Relaxed structures: Pd6B

One point defect at a time was put into Pd6B: B vacancy; B interstitial; H interstitial. The perfect cell has 42 atoms. Its lattice was held, and the atoms relaxed.

Pd6B (C2/c), relaxed in r2SCAN:
{"group": "C2/c", "cell": {"a": 4.941, "b": 8.531, "c": 9.448, "beta": 99.82}, "sites": [["B", "4e", 0, 0.4183, 0.25], ["Pd", "8f", 0.1172, 0.0823, 0.6226], ["Pd", "8f", 0.128, 0.4122, 0.622], ["Pd", "8f", 0.1287, 0.247, 0.1224]]}

Pd6B (C2/c), relaxed in PBEsol:
{"group": "C2/c", "cell": {"a": 4.899, "b": 8.456, "c": 9.368, "beta": 99.74}, "sites": [["B", "4e", 0, 0.4187, 0.25], ["Pd", "8f", 0.1157, 0.0823, 0.6225], ["Pd", "8f", 0.1284, 0.4113, 0.6211], ["Pd", "8f", 0.1294, 0.2461, 0.1224]]}

A neutral B vacancy in Pd6B (C2/c), 42-atom cell, relaxed in r2SCAN:
{"group": "C2", "cell": {"a": 14.823, "b": 8.531, "c": 11.384, "beta": 125.14}, "sites": [["B", "2b", 0, 0.0003, 0.5], ["B", "4c", 0.1675, 0.1654, 0.0015], ["B", "4c", 0.1677, 0.5017, 0.5014], ["Pd", "4c", 0.0001, 0.8305, 0.1236], ["Pd", "4c", 0.0001, 0.171, 0.3723], ["Pd", "4c", 0.0002, 0.502, 0.8772], ["Pd", "4c", 0.0006, 0.8301, 0.3718], ["Pd", "4c", 0.0029, 0.5005, 0.6279], ["Pd", "4c", 0.0031, 0.1662, 0.1272], ["Pd", "4c", 0.1621, 0.6656, 0.8738], ["Pd", "4c", 0.1623, 0, 0.3708], ["Pd", "4c", 0.1641, 0.6661, 0.1229], ["Pd", "4c", 0.1648, 0.9933, 0.1258], ["Pd", "4c", 0.1649, 0.3389, 0.1261], ["Pd", "4c", 0.1656, 0.6702, 0.3699], ["Pd", "4c", 0.1662, 0.3312, 0.3714], ["Pd", "4c", 0.1665, 0.9961, 0.8721], ["Pd", "4c", 0.167, 0.3364, 0.8727], ["Pd", "4c", 0.1675, 0.6708, 0.6295], ["Pd", "4c", 0.1679, 0.3299, 0.6296], ["Pd", "4c", 0.1706, 0.0016, 0.6287]]}

A neutral B vacancy in Pd6B (C2/c), 42-atom cell, relaxed in PBEsol:
{"group": "C2", "cell": {"a": 14.697, "b": 8.456, "c": 11.282, "beta": 125.08}, "sites": [["B", "2b", 0, 0.0007, 0.5], ["B", "4c", 0.1675, 0.1651, 0.0014], ["B", "4c", 0.1677, 0.5019, 0.5015], ["Pd", "4c", 0, 0.1719, 0.6285], ["Pd", "4c", 0, 0.5018, 0.8768], ["Pd", "4c", 0.0002, 0.8308, 0.8768], ["Pd", "4c", 0.0008, 0.8292, 0.3717], ["Pd", "4c", 0.0034, 0.5004, 0.628], ["Pd", "4c", 0.0036, 0.1662, 0.1273], ["Pd", "4c", 0.1615, 0.6656, 0.8737], ["Pd", "4c", 0.1617, 0, 0.3707], ["Pd", "4c", 0.164, 0.666, 0.1225], ["Pd", "4c", 0.1647, 0.3398, 0.1262], ["Pd", "4c", 0.165, 0.9924, 0.1267], ["Pd", "4c", 0.1655, 0.6711, 0.3692], ["Pd", "4c", 0.1663, 0.9952, 0.8712], ["Pd", "4c", 0.1663, 0.3303, 0.3713], ["Pd", "4c", 0.1671, 0.3373, 0.8726], ["Pd", "4c", 0.1676, 0.3289, 0.6297], ["Pd", "4c", 0.1677, 0.6718, 0.6305], ["Pd", "4c", 0.1712, 0.0016, 0.6287]]}

A neutral B interstitial in Pd6B (C2/c), 42-atom cell, relaxed in r2SCAN:
{"group": "C2", "cell": {"a": 14.823, "b": 8.531, "c": 11.384, "beta": 125.14}, "sites": [["B", "2a", 0, 0.3338, 0], ["B", "2a", 0, 0.6788, 0], ["B", "2b", 0, 0.0016, 0.5], ["B", "4c", 0.166, 0.5008, 0.4995], ["B", "4c", 0.1733, 0.1582, 0.0003], ["Pd", "4c", 0.0001, 0.1715, 0.3731], ["Pd", "4c", 0.0003, 0.8397, 0.1304], ["Pd", "4c", 0.0013, 0.163, 0.1299], ["Pd", "4c", 0.0014, 0.8303, 0.3739], ["Pd", "4c", 0.0016, 0.502, 0.1311], ["Pd", "4c", 0.0035, 0.4992, 0.6269], ["Pd", "4c", 0.1601, 0.6651, 0.8695], ["Pd", "4c", 0.164, 0.0012, 0.3736], ["Pd", "4c", 0.1649, 0.6706, 0.6261], ["Pd", "4c", 0.1665, 0.9934, 0.8689], ["Pd", "4c", 0.1667, 0.3302, 0.6282], ["Pd", "4c", 0.1673, 0.6714, 0.3732], ["Pd", "4c", 0.1678, 0.9957, 0.128], ["Pd", "4c", 0.168, 0.3346, 0.8731], ["Pd", "4c", 0.1684, 0.3294, 0.375], ["Pd", "4c", 0.1694, 0.6676, 0.1271], ["Pd", "4c", 0.1701, 0.0018, 0.6265], ["Pd", "4c", 0.1707, 0.3337, 0.1302]]}

A neutral B interstitial in Pd6B (C2/c), 42-atom cell, relaxed in PBEsol:
{"group": "C2", "cell": {"a": 14.697, "b": 8.456, "c": 11.282, "beta": 125.08}, "sites": [["B", "2a", 0, 0.3342, 0], ["B", "2a", 0, 0.6757, 0], ["B", "2b", 0, 0.0017, 0.5], ["B", "4c", 0.1658, 0.5011, 0.4993], ["B", "4c", 0.172, 0.1592, 0.0003], ["Pd", "4c", 0, 0.1726, 0.3724], ["Pd", "4c", 0.0002, 0.8394, 0.1302], ["Pd", "4c", 0.0013, 0.8295, 0.3734], ["Pd", "4c", 0.0015, 0.5014, 0.1328], ["Pd", "4c", 0.0024, 0.162, 0.1307], ["Pd", "4c", 0.0042, 0.4997, 0.6268], ["Pd", "4c", 0.1604, 0.6654, 0.8698], ["Pd", "4c", 0.1636, 0.0007, 0.3739], ["Pd", "4c", 0.1651, 0.6715, 0.6267], ["Pd", "4c", 0.1661, 0.9932, 0.8684], ["Pd", "4c", 0.1665, 0.3294, 0.6284], ["Pd", "4c", 0.1673, 0.6723, 0.3725], ["Pd", "4c", 0.1677, 0.9946, 0.1289], ["Pd", "4c", 0.168, 0.3359, 0.8729], ["Pd", "4c", 0.1684, 0.3284, 0.3747], ["Pd", "4c", 0.1702, 0.6672, 0.1272], ["Pd", "4c", 0.1705, 0.002, 0.6264], ["Pd", "4c", 0.1712, 0.3352, 0.131]]}

A neutral H interstitial in Pd6B (C2/c), 42-atom cell, relaxed in r2SCAN:
{"group": "C2", "cell": {"a": 14.823, "b": 8.531, "c": 11.384, "beta": 125.14}, "sites": [["B", "2a", 0, 0.6702, 0], ["B", "2b", 0, 0.0017, 0.5], ["B", "4c", 0.1666, 0.5015, 0.5], ["B", "4c", 0.1687, 0.1624, 0.9999], ["H", "2a", 0, 0.3402, 0], ["Pd", "4c", 0.0001, 0.1708, 0.3721], ["Pd", "4c", 0.0003, 0.8376, 0.8715], ["Pd", "4c", 0.0003, 0.4971, 0.1277], ["Pd", "4c", 0.0007, 0.8301, 0.3729], ["Pd", "4c", 0.0024, 0.165, 0.1273], ["Pd", "4c", 0.0033, 0.5005, 0.6276], ["Pd", "4c", 0.1623, 0.6652, 0.8718], ["Pd", "4c", 0.1633, 0.0013, 0.3725], ["Pd", "4c", 0.166, 0.3301, 0.6273], ["Pd", "4c", 0.1662, 0.6707, 0.6277], ["Pd", "4c", 0.1667, 0.6711, 0.3721], ["Pd", "4c", 0.1668, 0.9945, 0.8711], ["Pd", "4c", 0.1672, 0.3348, 0.1278], ["Pd", "4c", 0.1674, 0.9949, 0.1283], ["Pd", "4c", 0.1675, 0.3354, 0.8724], ["Pd", "4c", 0.1677, 0.33, 0.3735], ["Pd", "4c", 0.1701, 0.6666, 0.1277], ["Pd", "4c", 0.1701, 0.0009, 0.6273]]}

A neutral H interstitial in Pd6B (C2/c), 42-atom cell, relaxed in PBEsol:
{"group": "C2", "cell": {"a": 14.697, "b": 8.456, "c": 11.282, "beta": 125.08}, "sites": [["B", "2a", 0, 0.669, 0], ["B", "2b", 0, 0.0021, 0.5], ["B", "4c", 0.1666, 0.5019, 0.4999], ["B", "4c", 0.1686, 0.1624, 0], ["H", "2a", 0, 0.3355, 0], ["Pd", "4c", 0.0001, 0.172, 0.6287], ["Pd", "4c", 0.0004, 0.8382, 0.8716], ["Pd", "4c", 0.0005, 0.4965, 0.129], ["Pd", "4c", 0.0009, 0.8294, 0.3728], ["Pd", "4c", 0.003, 0.1648, 0.1277], ["Pd", "4c", 0.0039, 0.5007, 0.6275], ["Pd", "4c", 0.1618, 0.6653, 0.8718], ["Pd", "4c", 0.1628, 0.0013, 0.3726], ["Pd", "4c", 0.1659, 0.3293, 0.6275], ["Pd", "4c", 0.1664, 0.6718, 0.6285], ["Pd", "4c", 0.1665, 0.9938, 0.8703], ["Pd", "4c", 0.1666, 0.6722, 0.3714], ["Pd", "4c", 0.1673, 0.3359, 0.128], ["Pd", "4c", 0.1674, 0.9941, 0.1291], ["Pd", "4c", 0.1676, 0.3366, 0.8722], ["Pd", "4c", 0.1677, 0.3293, 0.3733], ["Pd", "4c", 0.1707, 0.0011, 0.6273], ["Pd", "4c", 0.1707, 0.6664, 0.1277]]}
